Relaxed structures: B6As5Sb

Biaxial strain was applied to B6As5Sb in the (100) plane. Positive strain is tensile. Indices refer to the conventional cell of the ordered crystal (Pm). On the cubic axes of the simpler crystal in which As and Sb aren't told apart, (100) is of the type {211}. The atoms and the rest of the lattice relaxed, so that the only stress is the imposed one.

B6As5Sb (Pm), relaxed in PBEsol (VASP):
{"group": "Pm", "cell": {"a": 5.953, "b": 3.433, "c": 8.411, "beta": 90.03}, "sites": [["As", "1a", 0.0036, 0, 0.9942], ["As", "1a", 0.3323, 0, 0.3314], ["As", "1a", 0.664, 0, 0.674], ["As", "1b", 0.1688, 0.5, 0.6673], ["As", "1b", 0.4965, 0.5, 0.0007], ["B", "1a", 0.0169, 0, 0.2386], ["B", "1a", 0.3327, 0, 0.5822], ["B", "1a", 0.6644, 0, 0.9212], ["B", "1b", 0.1693, 0.5, 0.9126], ["B", "1b", 0.4844, 0.5, 0.2459], ["B", "1b", 0.8332, 0.5, 0.5988], ["Sb", "1b", 0.834, 0.5, 0.3331]]}

B6As5Sb (Pm), -1% biaxial strain in the (100) plane, relaxed in HSE06 (VASP):
{"group": "Pm", "cell": {"a": 5.964, "b": 3.393, "c": 8.317, "beta": 90.17}, "sites": [["As", "1a", 0.0034, 0, 0.9942], ["As", "1a", 0.332, 0, 0.3313], ["As", "1a", 0.6639, 0, 0.6737], ["As", "1b", 0.1683, 0.5, 0.6671], ["As", "1b", 0.4962, 0.5, 0.0004], ["B", "1a", 0.0174, 0, 0.2391], ["B", "1a", 0.3329, 0, 0.5824], ["B", "1a", 0.6647, 0, 0.9214], ["B", "1b", 0.1695, 0.5, 0.9129], ["B", "1b", 0.4849, 0.5, 0.2462], ["B", "1b", 0.8335, 0.5, 0.5988], ["Sb", "1b", 0.8335, 0.5, 0.3327]]}

B6As5Sb (Pm), -1% biaxial strain in the (100) plane, relaxed in PBEsol (VASP):
{"group": "Pm", "cell": {"a": 5.974, "b": 3.399, "c": 8.327, "beta": 90.18}, "sites": [["As", "1a", 0.0033, 0, 0.9938], ["As", "1a", 0.3321, 0, 0.3315], ["As", "1a", 0.6637, 0, 0.6738], ["As", "1b", 0.1684, 0.5, 0.6669], ["As", "1b", 0.4961, 0.5, 0.0004], ["B", "1a", 0.0177, 0, 0.2388], ["B", "1a", 0.333, 0, 0.5823], ["B", "1a", 0.6647, 0, 0.9216], ["B", "1b", 0.1696, 0.5, 0.9128], ["B", "1b", 0.4846, 0.5, 0.2462], ["B", "1b", 0.8335, 0.5, 0.5991], ["Sb", "1b", 0.8333, 0.5, 0.3328]]}

B6As5Sb (Pm), -1% biaxial strain in the (100) plane, relaxed in r2SCAN (VASP):
{"group": "Pm", "cell": {"a": 5.986, "b": 3.407, "c": 8.347, "beta": 90.17}, "sites": [["As", "1a", 0.0035, 0, 0.9942], ["As", "1a", 0.3319, 0, 0.3312], ["As", "1a", 0.6639, 0, 0.6739], ["As", "1b", 0.1683, 0.5, 0.6672], ["As", "1b", 0.4962, 0.5, 0.0004], ["B", "1a", 0.0175, 0, 0.239], ["B", "1a", 0.3328, 0, 0.5824], ["B", "1a", 0.6646, 0, 0.9214], ["B", "1b", 0.1695, 0.5, 0.9128], ["B", "1b", 0.4848, 0.5, 0.2461], ["B", "1b", 0.8335, 0.5, 0.5989], ["Sb", "1b", 0.8336, 0.5, 0.3326]]}

B6As5Sb (Pm), -2% biaxial strain in the (100) plane, relaxed in HSE06 (VASP):
{"group": "Pm", "cell": {"a": 5.985, "b": 3.359, "c": 8.233, "beta": 90.33}, "sites": [["As", "1a", 0.0031, 0, 0.9938], ["As", "1a", 0.3317, 0, 0.3314], ["As", "1a", 0.6636, 0, 0.6735], ["As", "1b", 0.168, 0.5, 0.6666], ["As", "1b", 0.4958, 0.5, 0.0001], ["B", "1a", 0.0182, 0, 0.2393], ["B", "1a", 0.3332, 0, 0.5826], ["B", "1a", 0.665, 0, 0.9217], ["B", "1b", 0.1697, 0.5, 0.913], ["B", "1b", 0.4851, 0.5, 0.2465], ["B", "1b", 0.8338, 0.5, 0.5991], ["Sb", "1b", 0.8328, 0.5, 0.3323]]}

B6As5Sb (Pm), -2% biaxial strain in the (100) plane, relaxed in PBEsol (VASP):
{"group": "Pm", "cell": {"a": 5.996, "b": 3.364, "c": 8.243, "beta": 90.34}, "sites": [["As", "1a", 0.003, 0, 0.9935], ["As", "1a", 0.3317, 0, 0.3315], ["As", "1a", 0.6634, 0, 0.6736], ["As", "1b", 0.168, 0.5, 0.6665], ["As", "1b", 0.4957, 0.5, 0.0001], ["B", "1a", 0.0186, 0, 0.2391], ["B", "1a", 0.3334, 0, 0.5825], ["B", "1a", 0.665, 0, 0.922], ["B", "1b", 0.1699, 0.5, 0.9129], ["B", "1b", 0.4848, 0.5, 0.2465], ["B", "1b", 0.8339, 0.5, 0.5995], ["Sb", "1b", 0.8325, 0.5, 0.3323]]}

B6As5Sb (Pm), -2% biaxial strain in the (100) plane, relaxed in r2SCAN (VASP):
{"group": "Pm", "cell": {"a": 6.006, "b": 3.373, "c": 8.263, "beta": 90.32}, "sites": [["As", "1a", 0.0033, 0, 0.9939], ["As", "1a", 0.3316, 0, 0.3313], ["As", "1a", 0.6637, 0, 0.6737], ["As", "1b", 0.168, 0.5, 0.6667], ["As", "1b", 0.4958, 0.5, 0.0002], ["B", "1a", 0.0184, 0, 0.2392], ["B", "1a", 0.3331, 0, 0.5825], ["B", "1a", 0.6649, 0, 0.9217], ["B", "1b", 0.1698, 0.5, 0.9129], ["B", "1b", 0.4849, 0.5, 0.2464], ["B", "1b", 0.8338, 0.5, 0.5992], ["Sb", "1b", 0.8329, 0.5, 0.3322]]}

B6As5Sb (Pm), -3% biaxial strain in the (100) plane, relaxed in HSE06 (VASP):
{"group": "Pm", "cell": {"a": 6.006, "b": 3.325, "c": 8.149, "beta": 90.49}, "sites": [["As", "1a", 0.0027, 0, 0.9935], ["As", "1a", 0.3314, 0, 0.3314], ["As", "1a", 0.6633, 0, 0.6733], ["As", "1b", 0.1676, 0.5, 0.6662], ["As", "1b", 0.4954, 0.5, 0.9998], ["B", "1a", 0.0191, 0, 0.2396], ["B", "1a", 0.3336, 0, 0.5828], ["B", "1a", 0.6653, 0, 0.9221], ["B", "1b", 0.17, 0.5, 0.9132], ["B", "1b", 0.4853, 0.5, 0.2469], ["B", "1b", 0.8342, 0.5, 0.5995], ["Sb", "1b", 0.8321, 0.5, 0.3318]]}

B6As5Sb (Pm), -3% biaxial strain in the (100) plane, relaxed in PBEsol (VASP):
{"group": "Pm", "cell": {"a": 6.021, "b": 3.33, "c": 8.159, "beta": 90.53}, "sites": [["As", "1a", 0.0026, 0, 0.9931], ["As", "1a", 0.3314, 0, 0.3315], ["As", "1a", 0.6631, 0, 0.6733], ["As", "1b", 0.1676, 0.5, 0.666], ["As", "1b", 0.4952, 0.5, 0.9997], ["B", "1a", 0.0195, 0, 0.2394], ["B", "1a", 0.3338, 0, 0.5828], ["B", "1a", 0.6654, 0, 0.9224], ["B", "1b", 0.1702, 0.5, 0.9131], ["B", "1b", 0.4851, 0.5, 0.2469], ["B", "1b", 0.8343, 0.5, 0.5999], ["Sb", "1b", 0.8318, 0.5, 0.3318]]}

B6As5Sb (Pm), -3% biaxial strain in the (100) plane, relaxed in r2SCAN (VASP):
{"group": "Pm", "cell": {"a": 6.027, "b": 3.338, "c": 8.178, "beta": 90.48}, "sites": [["As", "1a", 0.003, 0, 0.9936], ["As", "1a", 0.3313, 0, 0.3313], ["As", "1a", 0.6634, 0, 0.6734], ["As", "1b", 0.1676, 0.5, 0.6663], ["As", "1b", 0.4954, 0.5, 0.9999], ["B", "1a", 0.0193, 0, 0.2395], ["B", "1a", 0.3334, 0, 0.5827], ["B", "1a", 0.6652, 0, 0.9221], ["B", "1b", 0.17, 0.5, 0.9131], ["B", "1b", 0.4851, 0.5, 0.2468], ["B", "1b", 0.8341, 0.5, 0.5996], ["Sb", "1b", 0.8322, 0.5, 0.3318]]}

B6As5Sb (Pm), -3% biaxial strain in the (100) plane, other dimensions held, relaxed in HSE06 (VASP):
{"group": "Pm", "cell": {"a": 5.945, "b": 3.325, "c": 8.149, "beta": 90.03}, "sites": [["As", "1a", 0.0027, 0, 0.9935], ["As", "1a", 0.3314, 0, 0.3315], ["As", "1a", 0.6633, 0, 0.6735], ["As", "1b", 0.1679, 0.5, 0.6663], ["As", "1b", 0.4954, 0.5, 0], ["B", "1a", 0.0188, 0, 0.2392], ["B", "1a", 0.3338, 0, 0.5826], ["B", "1a", 0.6652, 0, 0.922], ["B", "1b", 0.17, 0.5, 0.913], ["B", "1b", 0.485, 0.5, 0.2466], ["B", "1b", 0.8342, 0.5, 0.5995], ["Sb", "1b", 0.8321, 0.5, 0.3323]]}

B6As5Sb (Pm), -3% biaxial strain in the (100) plane, other dimensions held, relaxed in PBEsol (VASP):
{"group": "Pm", "cell": {"a": 5.953, "b": 3.33, "c": 8.159, "beta": 90.03}, "sites": [["As", "1a", 0.0027, 0, 0.9932], ["As", "1a", 0.3315, 0, 0.3316], ["As", "1a", 0.6631, 0, 0.6736], ["As", "1b", 0.1681, 0.5, 0.6662], ["As", "1b", 0.4953, 0.5, 0], ["B", "1a", 0.0192, 0, 0.2389], ["B", "1a", 0.334, 0, 0.5826], ["B", "1a", 0.6653, 0, 0.9223], ["B", "1b", 0.1701, 0.5, 0.9128], ["B", "1b", 0.4847, 0.5, 0.2466], ["B", "1b", 0.8343, 0.5, 0.5999], ["Sb", "1b", 0.8318, 0.5, 0.3323]]}

B6As5Sb (Pm), -3% biaxial strain in the (100) plane, other dimensions held, relaxed in r2SCAN (VASP):
{"group": "Pm", "cell": {"a": 5.968, "b": 3.338, "c": 8.178, "beta": 90.03}, "sites": [["As", "1a", 0.0029, 0, 0.9936], ["As", "1a", 0.3313, 0, 0.3314], ["As", "1a", 0.6634, 0, 0.6736], ["As", "1b", 0.1679, 0.5, 0.6664], ["As", "1b", 0.4954, 0.5, 0], ["B", "1a", 0.019, 0, 0.2391], ["B", "1a", 0.3336, 0, 0.5825], ["B", "1a", 0.6651, 0, 0.922], ["B", "1b", 0.17, 0.5, 0.9129], ["B", "1b", 0.4849, 0.5, 0.2466], ["B", "1b", 0.8342, 0.5, 0.5996], ["Sb", "1b", 0.8322, 0.5, 0.3322]]}
